Relaxed structures: SiGe

A uniaxial stress strained SiGe along [11-20]. Positive strain is tensile. The atoms and the rest of the lattice relaxed, so that the only stress is the imposed one.

SiGe (P63mc), -1.2% uniaxial strain along [11-20], relaxed in PBEsol (GPAW):
{"group": "Cmc2_1", "cell": {"a": 3.866, "b": 6.798, "c": 6.472}, "sites": [["Ge", "4a", 0, 0.3343, 0.4991], ["Si", "4a", 0, 0.3339, 0.1259]]}

SiGe (P63mc), +1.2% uniaxial strain along [11-20], relaxed in PBEsol (GPAW):
{"group": "Cmc2_1", "cell": {"a": 3.96, "b": 6.756, "c": 6.454}, "sites": [["Ge", "4a", 0, 0.3324, 0.9999], ["Si", "4a", 0, 0.3327, 0.6251]]}

SiGe (P63mc), +2.4% uniaxial strain along [11-20], relaxed in PBEsol (GPAW):
{"group": "Cmc2_1", "cell": {"a": 4.007, "b": 6.733, "c": 6.444}, "sites": [["Ge", "4a", 0, 0.3315, 0.0003], ["Si", "4a", 0, 0.3321, 0.6247]]}

SiGe (P63mc), +2.4% uniaxial strain along [11-20], other dimensions held, relaxed in PBEsol (GPAW):
{"group": "Cmc2_1", "cell": {"a": 4.007, "b": 6.777, "c": 6.463}, "sites": [["Ge", "4a", 0, 0.332, 0.0003], ["Si", "4a", 0, 0.3324, 0.6247]]}
